Relaxed structures: BeSiN2

In BeSiN2, one Be atom in 8 was replaced by Ag, In or Bi. All runs used one cell of 32 atoms, in which the atoms and the lattice relaxed.

Ag substituting for Be in BeSiN2 (Pna21), 1 in 8, spin-polarized, relaxed in HSE06:
32
Lattice="-5.0512 0.0043 -4.7071 5.0517 0.0058 -4.7077 -0.0012 -5.8626 4.7135" pbc="T T T"
Be -0.461 -0.791 -7.073
N -0.605 -1.034 -5.385
N -0.337 -3.667 -5.258
N 2.068 -2.113 -5.284
Be 0.433 -5.124 -4.705
Si 0.431 -2.214 -4.712
Si -2.153 -0.797 -4.72
Si 2.999 -0.722 -4.721
N -4.655 -2.241 -2.95
N 0.396 -2.192 -2.965
N -2.129 -0.725 -2.971
N 2.905 -0.7 -2.963
N -2.11 -3.693 -2.935
N 2.98 -3.653 -2.937
N 0.45 -5.071 -2.821
Si 2.165 -5.106 -2.388
Si -0.454 -3.602 -2.38
Be -2.961 -2.187 -2.351
Be 2.087 -2.188 -2.358
Si -2.911 -5.124 -2.314
Be -0.422 -0.749 -2.302
N 2.452 -5.114 -0.687
N -0.594 -3.375 -0.676
N -2.893 -5.163 -0.563
N 2.037 -2.215 -0.573
N -0.382 -0.726 -0.512
Ag 0.404 -5.151 -0.065
Be 2.991 -3.671 -0.004
Be -2.128 -3.601 -0.004
Si 0.405 -2.176 0.003
N 0.423 -5.119 2.019
Si -0.44 -3.635 2.409

Ag substituting for Be in BeSiN2 (Pna21), 1 in 8, spin-polarized, relaxed in PBEsol:
32
Lattice="-5.0587 0.0048 -4.7213 5.0602 0.0061 -4.723 -0.0015 -5.8667 4.7288" pbc="T T T"
Be -0.456 -0.783 -7.104
N -0.601 -1.028 -5.411
N -0.343 -3.668 -5.268
N 2.078 -2.123 -5.306
Be 0.434 -5.128 -4.719
Si 0.438 -2.21 -4.724
Si -2.153 -0.792 -4.732
Si 3.002 -0.724 -4.735
N 2.98 -3.648 -2.95
N -4.657 -2.238 -2.955
N 0.402 -2.189 -2.969
N -2.128 -0.731 -2.975
N 2.912 -0.705 -2.969
N -2.119 -3.69 -2.948
N 0.447 -5.082 -2.846
Si 2.166 -5.11 -2.397
Si -0.456 -3.607 -2.391
Be -2.963 -2.191 -2.358
Be 2.093 -2.189 -2.365
Si -2.922 -5.126 -2.321
Be -0.423 -0.748 -2.307
N 2.453 -5.111 -0.689
N -0.598 -3.385 -0.679
N -2.901 -5.159 -0.558
N 2.048 -2.22 -0.579
N -0.381 -0.726 -0.514
Ag 0.405 -5.154 -0.059
Be 2.992 -3.665 -0.003
Be -2.134 -3.609 -0.002
Si 0.41 -2.184 0.005
N 0.416 -5.129 2.036
Si -0.442 -3.639 2.418

Ag substituting for Be in BeSiN2 (Pna21), 1 in 8, spin-polarized, relaxed in r2SCAN:
32
Lattice="-5.0594 0.005 -4.7233 5.0601 0.0056 -4.7241 -0.0007 -5.8758 4.7302" pbc="T T T"
Be -0.463 -0.794 -7.098
N -0.609 -1.041 -5.406
N -0.336 -3.672 -5.278
N 2.07 -2.115 -5.301
Be 0.434 -5.135 -4.724
Si 0.431 -2.217 -4.727
Si -2.157 -0.798 -4.735
Si 3.001 -0.721 -4.736
N -4.663 -2.249 -2.963
N 0.396 -2.199 -2.978
N -2.134 -0.724 -2.984
N 2.908 -0.7 -2.975
N -2.112 -3.703 -2.945
N 2.989 -3.663 -2.946
N 0.454 -5.08 -2.83
Si 2.171 -5.118 -2.395
Si -0.454 -3.609 -2.388
Be -2.966 -2.191 -2.36
Be 2.09 -2.193 -2.366
Si -2.916 -5.135 -2.32
Be -0.42 -0.748 -2.31
N 2.459 -5.126 -0.694
N -0.595 -3.378 -0.685
N -2.893 -5.175 -0.567
N 2.038 -2.217 -0.574
N -0.385 -0.729 -0.509
Ag 0.401 -5.163 -0.061
Be 2.994 -3.681 -0.004
Be -2.128 -3.61 -0.004
Si 0.405 -2.182 0.005
N 0.426 -5.131 2.039
Si -0.437 -3.646 2.418

In substituting for Be in BeSiN2 (Pna21), 1 in 8, spin-polarized, relaxed in HSE06:
32
Lattice="-5.0441 -0.0059 -4.7682 5.0415 0.005 -4.7654 -0.005 -5.8324 4.7662" pbc="T T T"
Be -0.474 -0.786 -7.217
N -0.642 -0.988 -5.522
N 2.103 -2.183 -5.397
N -0.356 -3.586 -5.286
Be 0.401 -5.09 -4.759
Si -2.179 -0.814 -4.794
Si 2.903 -0.728 -4.77
Si 0.468 -2.121 -4.746
N -2.106 -3.696 -2.974
N 2.987 -3.617 -2.996
N -4.648 -2.241 -3.003
N 0.388 -2.185 -2.98
N -2.11 -0.729 -3.041
N 2.894 -0.688 -2.996
N 0.456 -5.066 -2.914
Si 2.17 -5.076 -2.483
Si -0.44 -3.618 -2.442
Be -2.946 -2.202 -2.403
Be 2.074 -2.17 -2.392
Si -2.929 -5.107 -2.31
Be -0.428 -0.74 -2.285
N 2.438 -5.055 -0.776
N -0.508 -3.492 -0.685
N -2.895 -5.142 -0.56
N 2.011 -2.21 -0.578
N -0.442 -0.749 -0.507
In 0.457 -5.207 0.02
Be -2.119 -3.605 -0.023
Be 3.013 -3.63 -0.013
Si 0.379 -2.168 0.009
N 0.403 -5.055 2.123
Si -0.446 -3.589 2.498

In substituting for Be in BeSiN2 (Pna21), 1 in 8, spin-polarized, relaxed in PBEsol:
32
Lattice="-5.0526 -0.0088 -4.7819 5.0527 0.0053 -4.7819 -0.0082 -5.8404 4.7797" pbc="T T T"
Be -0.466 -0.786 -7.242
N -0.633 -0.993 -5.544
N 2.103 -2.177 -5.414
N -0.362 -3.602 -5.296
Be 0.405 -5.104 -4.777
Si 0.463 -2.139 -4.763
Si -2.179 -0.816 -4.808
Si 2.922 -0.725 -4.785
N -2.118 -3.697 -2.988
N 2.985 -3.613 -3.016
N -4.654 -2.247 -3.006
N 0.392 -2.181 -2.991
N -2.111 -0.741 -3.048
N 2.904 -0.692 -3.004
N 0.451 -5.082 -2.931
Si 2.174 -5.085 -2.498
Si -0.444 -3.625 -2.454
Be -2.955 -2.204 -2.408
Be 2.08 -2.174 -2.402
Si -2.94 -5.116 -2.32
Be -0.433 -0.743 -2.292
N 2.458 -5.059 -0.788
N -0.521 -3.495 -0.69
N -2.904 -5.145 -0.558
N 2.022 -2.22 -0.588
N -0.433 -0.749 -0.51
In 0.461 -5.207 0.023
Be -2.128 -3.609 -0.022
Be 3.012 -3.631 -0.011
Si 0.385 -2.177 0.011
N 0.39 -5.072 2.144
Si -0.457 -3.596 2.507

In substituting for Be in BeSiN2 (Pna21), 1 in 8, spin-polarized, relaxed in r2SCAN:
32
Lattice="-5.0531 -0.0054 -4.7831 5.0497 0.0049 -4.7795 -0.0043 -5.8457 4.7809" pbc="T T T"
Be -0.477 -0.789 -7.237
N -0.645 -0.992 -5.539
N 2.105 -2.189 -5.414
N -0.356 -3.593 -5.307
Be 0.401 -5.1 -4.774
Si 0.468 -2.126 -4.761
Si -2.184 -0.813 -4.807
Si 2.903 -0.73 -4.782
N -2.115 -0.728 -3.052
N -2.107 -3.706 -2.982
N 2.994 -3.628 -3.003
N -4.658 -2.247 -3.014
N 0.388 -2.192 -2.991
N 2.898 -0.688 -3.005
N 0.458 -5.075 -2.921
Si 2.175 -5.088 -2.487
Si -0.44 -3.626 -2.447
Be -2.951 -2.207 -2.41
Be 2.077 -2.176 -2.399
Si -2.932 -5.117 -2.316
Be -0.428 -0.742 -2.291
N 2.444 -5.067 -0.779
N -0.509 -3.496 -0.688
N -2.898 -5.154 -0.565
N 2.014 -2.212 -0.577
N -0.445 -0.752 -0.507
In 0.458 -5.218 0.019
Be -2.123 -3.614 -0.023
Be 3.02 -3.639 -0.014
Si 0.38 -2.172 0.01
N 0.408 -5.068 2.131
Si -0.443 -3.599 2.503

Bi substituting for Be in BeSiN2 (Pna21), 1 in 8, spin-polarized, relaxed in HSE06:
32
Lattice="-5.0848 0.0104 -4.8141 5.0641 0.0125 -4.792 0.0092 -5.9126 4.8171" pbc="T T T"
Be -0.509 -0.819 -7.276
N -0.694 -1.101 -5.593
N 2.065 -2.133 -5.42
N -0.358 -3.647 -5.302
Be 0.416 -5.137 -4.778
Si 0.433 -2.191 -4.798
Si -2.213 -0.836 -4.834
Si 2.967 -0.715 -4.811
N -2.131 -0.735 -3.077
N -2.143 -3.747 -3.015
N 3.023 -3.661 -3.007
N -4.686 -2.291 -3.04
N 0.396 -2.185 -3.042
N 2.898 -0.688 -3.026
N 0.462 -5.09 -2.876
Si 2.199 -5.13 -2.497
Si -0.467 -3.605 -2.474
Be -2.977 -2.22 -2.426
Be 2.084 -2.195 -2.419
Si -2.92 -5.164 -2.284
Be -0.413 -0.753 -2.25
N 2.548 -5.132 -0.803
N -0.645 -3.306 -0.804
N 2.004 -2.247 -0.584
N -2.854 -5.204 -0.536
N -0.402 -0.722 -0.459
Be 3.036 -3.693 -0.005
Be -2.127 -3.6 -0.031
Si 0.368 -2.189 0.004
Bi 0.446 -5.286 0.076
N 0.44 -5.151 2.302
Si -0.432 -3.662 2.54

Bi substituting for Be in BeSiN2 (Pna21), 1 in 8, spin-polarized, relaxed in PBEsol:
32
Lattice="-5.0932 0.0123 -4.8279 5.0739 0.0118 -4.8073 0.01 -5.9135 4.8324" pbc="T T T"
Be -0.497 -0.803 -7.305
N -0.69 -1.089 -5.618
N 2.076 -2.141 -5.443
N -0.36 -3.644 -5.31
Be 0.42 -5.139 -4.792
Si 0.44 -2.182 -4.809
Si -2.214 -0.833 -4.847
Si 2.971 -0.717 -4.823
N -2.129 -0.743 -3.082
N -2.153 -3.743 -3.029
N 3.024 -3.654 -3.024
N -4.688 -2.285 -3.043
N 0.402 -2.18 -3.045
N 2.908 -0.695 -3.03
N 0.459 -5.102 -2.895
Si 2.204 -5.133 -2.509
Si -0.469 -3.609 -2.489
Be -2.979 -2.221 -2.433
Be 2.091 -2.196 -2.425
Si -2.927 -5.166 -2.29
Be -0.421 -0.759 -2.258
N 2.567 -5.127 -0.812
N -0.652 -3.318 -0.807
N 2.015 -2.256 -0.591
N -2.867 -5.198 -0.53
N -0.401 -0.724 -0.463
Be 3.039 -3.686 -0.004
Be -2.138 -3.605 -0.027
Si 0.373 -2.195 0.007
Bi 0.456 -5.268 0.083
N 0.431 -5.16 2.32
Si -0.439 -3.659 2.552

Bi substituting for Be in BeSiN2 (Pna21), 1 in 8, spin-polarized, relaxed in r2SCAN:
32
Lattice="-5.0942 0.0119 -4.8312 5.0721 0.0126 -4.8077 0.0106 -5.9282 4.8345" pbc="T T T"
Be -0.513 -0.823 -7.299
N -0.7 -1.106 -5.614
N 2.07 -2.144 -5.44
N -0.357 -3.651 -5.324
Si -2.219 -0.835 -4.85
Be 0.414 -5.148 -4.793
Si 0.435 -2.191 -4.813
Si 2.963 -0.717 -4.824
N -4.695 -2.296 -3.053
N 0.395 -2.193 -3.053
N -2.137 -0.733 -3.09
N -2.142 -3.757 -3.023
N 3.031 -3.674 -3.014
N 2.903 -0.689 -3.035
N 0.466 -5.099 -2.888
Si 2.204 -5.142 -2.502
Si -0.465 -3.614 -2.479
Be -2.982 -2.224 -2.436
Be 2.086 -2.201 -2.426
Si -2.921 -5.176 -2.292
Be -0.412 -0.753 -2.257
N 2.55 -5.145 -0.804
N -0.64 -3.317 -0.805
N 2.005 -2.248 -0.584
N -2.856 -5.218 -0.542
N -0.41 -0.725 -0.46
Be 3.045 -3.704 -0.004
Be -2.129 -3.61 -0.033
Si 0.367 -2.191 0.005
Bi 0.444 -5.299 0.078
N 0.445 -5.164 2.312
Si -0.428 -3.671 2.548
